Relaxed structures: Pb2ZrSnO6

In Pb2ZrSnO6, every Pb atom was replaced by Ca or Sr. Each began in the structure of Pb2ZrSnO6, and the atoms and the lattice relaxed within its symmetry.

Ca2ZrSnO6 (P4/mmm), held on the lattice of Pb2ZrSnO6, relaxed in PBE (VASP):
{"group": "P4/mmm", "cell": {"a": 4.172, "c": 8.257}, "sites": [["Ca", "2g", 0, 0, 0.2563], ["O", "2e", 0, 0.5, 0.5], ["O", "2f", 0, 0.5, 0], ["O", "2h", 0.5, 0.5, 0.253], ["Sn", "1d", 0.5, 0.5, 0.5], ["Zr", "1c", 0.5, 0.5, 0]]}
